Relaxed structures: NaBiTi2O6

Hydrostatic pressure was applied to NaBiTi2O6. The atoms and the lattice relaxed at each pressure.

NaBiTi2O6 (P4mm), at 2 GPa, relaxed in LDA (VASP):
{"group": "P4mm", "cell": {"a": 5.373, "c": 3.979}, "sites": [["Bi", "1b", 0.5, 0.5, 0.5857], ["Na", "1a", 0, 0, 0.565], ["O", "2c", 0, 0.5, 0.4573], ["O", "4d", 0.2581, 0.2581, 0.9323], ["Ti", "2c", 0, 0.5, 0.0127]]}

NaBiTi2O6 (P4mm), at 4 GPa, relaxed in LDA (VASP):
{"group": "P4mm", "cell": {"a": 5.359, "c": 3.942}, "sites": [["Bi", "1b", 0.5, 0.5, 0.5809], ["Na", "1a", 0, 0, 0.5601], ["O", "2c", 0, 0.5, 0.4607], ["O", "4d", 0.258, 0.258, 0.9339], ["Ti", "2c", 0, 0.5, 0.0111]]}

NaBiTi2O6 (P4mm), at 8 GPa, relaxed in LDA (VASP):
{"group": "P4mm", "cell": {"a": 5.329, "c": 3.89}, "sites": [["Bi", "1b", 0.5, 0.5, 0.573], ["Na", "1a", 0, 0, 0.5518], ["O", "2c", 0, 0.5, 0.4656], ["O", "4d", 0.2577, 0.2577, 0.9363], ["Ti", "2c", 0, 0.5, 0.0094]]}
